Computed properties of W2TiS5Te (Cm)

W2TiS5Te was modelled from W2SnS5Te (Cm; itself made from WS2 by substitution) by replacing Sn by Ti.

Structure relaxed by HSE06+D3 in the program VASP. Relaxed separately: r2SCAN+D3(BJ) (VASP) and the machine-learned potential PET-MAD-S 1.6+D3(BJ).

Computing times, on virtual CPUs of a shared AMD EPYC server
Method | k-points | One run
HSE06+D3 (VASP) | 5×2×5 | 26 min on 16 CPUs
r2SCAN+D3(BJ) (VASP) | 8×4×8 | 4.4 min on 2 CPUs
r2SCAN+rVV10 (VASP) | 8×4×8 | 7 min on 1 CPU
HLE17 (VASP) | 8×4×8 | 48 min on 1 CPU
Hartree-Fock (VASP) | 5×2×5 | 26 min on 16 CPUs
PET-MAD-S 1.6+D3(BJ) | n/a | under 1 s on 1 CPU
One run is the wall time to compute the 9-atom cell from scratch, at fixed geometry with those k-points, plus any analysis of its bands, orbitals and charges, which differs between methods. Semilocal runs correct the energies, forces and stresses of HSE06+D3 (VASP) for a coarse k-mesh, and a single run's time leaves them out.

Spin-orbit coupling is left out of the properties listed below, though the crystal holds Te and W. The formation energy's elemental references include the S8 molecule. HSE06+D3 (VASP): In tests on layered crystals, this functional mostly had a layer's own lattice within 1%, but put the layers 2 to 3% too far apart. The HSE06+D3 k-mesh is coarse, which can put its gap about 0.05 eV off.

Property | HSE06+D3 | r2SCAN+D3(BJ) | PET-MAD-S 1.6+D3(BJ)
Band gap (eV) | 0.75 | 0.28 | n/a
Formation energy (eV/atom) | n/a | −0.948 | −1.007
Volume per atom (Å³) | 19.83 | 19.83 | 19.81
Bulk modulus (GPa) | n/a | n/a | 42

In HSE06+D3 the gap is indirect; the valence edge is mainly W d and S p. Hartree-Fock typically makes a semiconductor's gap 5.9 eV too wide. Hartree-Fock in the program VASP disagrees on the band gap, giving 5.78 eV. Local-orbital vdW-DF2 in the program SIESTA disagrees on the volume per atom, giving 22.59 Å³.

At 0 K, PET-MAD-S 1.6+D3(BJ) finds no imaginary vibration in a supercell of 36 atoms.

data_W2TiS5Te
_symmetry_space_group_name_H-M 'Cm'
_symmetry_Int_Tables_number 8
_cell_length_a 16.061
_cell_length_b 3.247
_cell_length_c 7.468
_cell_angle_alpha 90
_cell_angle_beta 113.62
_cell_angle_gamma 90
loop_
_atom_site_label
_atom_site_fract_x
_atom_site_fract_y
_atom_site_fract_z
S1 0.6018 0 0.9677
S2 0.4981 0 0.2481
S3 0.9446 0 0.6598
S4 0.8381 0 0.9182
S5 0.1736 0 0.5646
Ti1 0.3419 0 0.69
Te1 0.284 0 0.285
W1 0.654 0 0.3109
W2 0.0013 0 0.0122